Computed properties of Ca2Zr2PbGeO10 (P1)

This crystal was built from CaZrGeO5 (P-1) by replacing 50% of the Ge by Pb in an ordered pattern.

We optimised the atoms and lattice with plane-wave r2SCAN in our DFT code. We then ran the hybrid HSE06 (VASP) on the result. For comparison we relaxed it with PBEsol (our DFT code).

Computing times, on virtual CPUs of a shared AMD EPYC server
Method | k-points | One run
r2SCAN (our DFT code) | 6×5×4 | 4 min on 1 CPU
PBEsol (our DFT code) | 6×5×4 | 2.3 min on 1 CPU
r2SCAN+rVV10 (VASP) | 6×5×4 | not given
DD-RSH-CAM (our DFT code) | 3×3×2 | 2.3 min on 1 CPU
HSE06 (VASP) | 3×3×2 | not given
One run is the wall time to compute the 16-atom cell from scratch, at fixed geometry with those k-points, plus any analysis of its bands, orbitals and charges, which differs between methods. One run of DD-RSH-CAM (our DFT code) leaves out the run for its permittivity.

An atom moved by 0.9 Å as the cell relaxed, so its bonds may not be those that it was built with. Spin-orbit coupling is left out of the properties listed below, though the crystal holds Pb.

The crystal is triclinic (P1). Its primitive cell in extended XYZ format, in Å:
16
Lattice="5.4723 -0.178 0.2201 -1.8364 5.7141 -0.1089 -1.165 -2.4603 7.0369" pbc="T T T"
O -1.86 1.797 6.089
O 4.396 1.556 1.081
O -1.558 4.853 1.666
O 3.526 -1.918 5.405
O 0.307 0.166 4.589
O 2.072 2.49 2.774
O -0.824 3.25 3.609
O 3.157 -0.258 2.888
O 1.862 1.061 0.434
O 0.902 1.747 6.961
Ca 0.332 3.518 1.486
Ca 2.15 -0.12 6
Pb -0.004 2.17 5.113
Ge 2.868 1.183 1.924
Zr 0.06 0.047 0.042
Zr 2.965 4.294 3.606

Band gap (eV): r2SCAN gives 2.79, HSE06 gives 3.78, PBEsol gives 2.29
Formation energy (eV/atom): r2SCAN gives −2.746, PBEsol gives −2.576
Volume per atom (Å³): r2SCAN gives 13.67, PBEsol gives 13.53
Mean static permittivity: r2SCAN gives 16.9, PBEsol gives 18.0

In r2SCAN the gap is nearly direct; the valence edge is mainly O p; the conduction edge is mainly O p and Pb s. The hybrid DD-RSH-CAM in our DFT code disagrees on the band gap, giving 5.03 eV.

At 0 K, r2SCAN finds no imaginary vibration at the zone centre.